Relaxed structures: Ga3BNP3

In Ga3BNP3, a fraction x of the Ga atoms was replaced by In. Every composition used one cell of 8 atoms with 3 of these sites, and the atoms and the lattice relaxed.

Ga3BNP3 (Cm), relaxed in r2SCAN (VASP):
{"group": "Cm", "cell": {"a": 7.073, "b": 7.121, "c": 5.987, "beta": 124.94}, "sites": [["B", "2a", 0.2747, 0, 0.4697], ["Ga", "2a", 0.2141, 0.5, 0.4909], ["Ga", "4b", 0.2547, 0.2205, 0.0226], ["N", "2a", 0.3569, 0, 0.2757], ["P", "2a", 0.4172, 0.5, 0.2672], ["P", "4b", 0.3638, 0.2184, 0.7257]]}

Ga3BNP3 (Cm), relaxed in PBEsol (VASP):
{"group": "Cm", "cell": {"a": 7.054, "b": 7.104, "c": 5.966, "beta": 125.06}, "sites": [["B", "2a", 0.275, 0, 0.4686], ["Ga", "2a", 0.2136, 0.5, 0.4908], ["Ga", "4b", 0.2546, 0.2197, 0.0233], ["N", "2a", 0.3568, 0, 0.2758], ["P", "2a", 0.4193, 0.5, 0.2686], ["P", "4b", 0.363, 0.2172, 0.7248]]}

Ga3BNP3 (Cm), relaxed in vdW-DF2 (VASP):
{"group": "Cm", "cell": {"a": 7.306, "b": 7.33, "c": 6.15, "beta": 124.85}, "sites": [["B", "2a", 0.2751, 0, 0.4689], ["Ga", "2a", 0.2179, 0.5, 0.4935], ["Ga", "4b", 0.2539, 0.2222, 0.0211], ["N", "2a", 0.3527, 0, 0.2784], ["P", "2a", 0.419, 0.5, 0.2678], ["P", "4b", 0.3638, 0.2163, 0.7247]]}

InGa2BNP3 (P1), relaxed in PBEsol (VASP):
8
Lattice="3.5973 -3.6374 -0.0104 3.5827 3.6234 -0.0639 -3.642 -0.0297 5.0592" pbc="T T T"
P 3.675 -1.602 1.408
P 3.469 1.538 1.404
Ga -0.253 -0.006 2.55
B 3.874 -0.012 2.63
P 2.023 -0.134 3.6
N -2.052 0.081 3.597
Ga -1.904 1.579 4.897
In -1.912 -1.642 4.951

InGa2BNP3 (P1), relaxed in vdW-DF2 (VASP):
8
Lattice="3.7514 -3.7572 -0.0317 3.7334 3.7396 -0.0827 -3.823 -0.0261 5.2508" pbc="T T T"
P 3.825 -1.644 1.436
P 3.624 1.579 1.423
Ga -0.244 -0.011 2.625
B 4.038 -0.013 2.695
P 2.085 -0.132 3.724
N -2.217 0.081 3.725
In -2.013 -1.704 5.139
Ga -2.017 1.652 5.086

In2GaBNP3 (P1), relaxed in PBEsol (VASP):
8
Lattice="3.7077 -3.7406 -0.0834 3.7241 3.7563 -0.0339 -3.8002 0.0263 5.0329" pbc="T T T"
P 3.585 -1.494 1.319
P 3.806 1.549 1.313
In -0.243 -0.001 2.512
B 3.972 0.009 2.604
N -2.24 -0.087 3.636
P 2.173 0.14 3.604
Ga -2.017 -1.635 4.854
In -2.025 1.706 4.912

In3BNP3 (Cm), relaxed in PBEsol (VASP):
{"group": "Cm", "cell": {"a": 7.528, "b": 7.635, "c": 6.283, "beta": 124.83}, "sites": [["B", "2a", 0.2756, 0, 0.4644], ["In", "2a", 0.2225, 0.5, 0.498], ["In", "4b", 0.2491, 0.2252, 0.0241], ["N", "2a", 0.3523, 0, 0.2881], ["P", "2a", 0.4419, 0.5, 0.2789], ["P", "4b", 0.3547, 0.2023, 0.7111]]}

In3BNP3 (Cm), relaxed in vdW-DF2 (VASP):
{"group": "Cm", "cell": {"a": 7.862, "b": 7.903, "c": 6.501, "beta": 124.78}, "sites": [["B", "2a", 0.2777, 0, 0.465], ["In", "2a", 0.2244, 0.5, 0.4983], ["In", "4b", 0.2494, 0.2266, 0.0223], ["N", "2a", 0.3455, 0, 0.2907], ["P", "2a", 0.4407, 0.5, 0.2782], ["P", "4b", 0.3564, 0.2015, 0.7116]]}
